CdPtNiPb (F-43m)

CdPtNiPb was derived from MgRhNiIn (F-43m) by replacing Mg by Cd, then replacing In by Pb, then replacing Rh by Pt.

The geometry is from r2SCAN (our DFT code, 500 eV cutoff) under symmetry constraints. Values from the hybrid HSE06 (our DFT code), PBEsol (our DFT code) and the machine-learned potential SevenNet-0 follow a separate relaxation.

Computing times, on virtual CPUs of a shared AMD EPYC server
Method | k-points | One run
r2SCAN (our DFT code) | 10×10×10 | 35 s on 1 CPU
r2SCAN (VASP) | 10×10×10 | not given
PBEsol (our DFT code) | 10×10×10 | 24 s on 1 CPU
LAK (VASP) | 10×10×10 | not given
r2SCAN-L (VASP) | 10×10×10 | not given
N12-SX (VASP) | 8×8×8 | not given
HSE06 (our DFT code) | 8×8×8 | 46 s on 4 CPUs
SevenNet-0 | n/a | under 1 s on 1 CPU
PBEsol+DMFT (w2dynamics) | 16×16×16 | not given
One run is the wall time to compute the 4-atom cell from scratch, at fixed geometry with those k-points, plus any analysis of its bands, orbitals and charges, which differs between methods. N12-SX (VASP) takes its exact exchange from every second k-point along each axis. DMFT's k-points and times are for primitive cells, which can have fewer atoms, and one run covers its bands and all the iterations of its loop.

A machine-learned potential finds that this structure, once disturbed, distorts and gains at least 49 meV per atom. The properties listed below are for a state with no moment on Ni. The Fermi velocity is from interpolated bands, which at times puts it 10 to 20% too low. HSE06 tends to make a metal's bands too wide and its moments too large, so a GGA is often nearer to measurement. The density of states is a broadened average over interpolated bands, and can be 20% or more from the value at the Fermi level itself.

The crystal is cubic (F-43m). Its primitive cell in extended XYZ format, in Å:
4
Lattice="0 3.2742 3.2742 3.2742 0 3.2742 3.2742 3.2742 0" pbc="T T T"
Cd 0 0 0
Ni 4.911 4.911 4.911
Pt 1.637 1.637 1.637
Pb 3.274 3.274 3.274

At 0 K, r2SCAN finds no imaginary vibration at the zone centre, though SevenNet-0 finds a vibration that is very soft or unstable. In r2SCAN it is unstable against its elements.

Formation energy (eV/atom): r2SCAN gives 0.038, HSE06 gives −0.074, PBEsol gives 0.044, SevenNet-0 gives −0.013
Volume per atom (Å³): r2SCAN gives 17.55, HSE06 gives 17.50, PBEsol gives 17.18, SevenNet-0 gives 18.09
Bulk modulus (GPa): HSE06 gives 116, PBEsol gives 128, SevenNet-0 gives 120
Density of states at E_F (states/eV per atom): r2SCAN gives 0.50, HSE06 gives 0.36, PBEsol gives 0.52
Shear modulus (GPa): PBEsol gives 13, SevenNet-0 gives 8
Highest phonon at Γ (cm⁻¹): r2SCAN gives 131, HSE06 gives 134, PBEsol gives 137, SevenNet-0 gives 116
Mean Fermi velocity (10⁵ m/s): r2SCAN gives 6.0, HSE06 gives 8.2, PBEsol gives 5.7

It has no band gap in r2SCAN. It has none in N12-SX or HSE06 either. Dynamical mean-field theory (PBEsol+DMFT in w2dynamics; U = 8.5 eV and J = 0.93 eV on Ni d) describes the paramagnet at 600 K. Such results depend on U and J. The paramagnet is a Fermi liquid. It has a mass enhancement of 1.3 and no large unscreened d moment.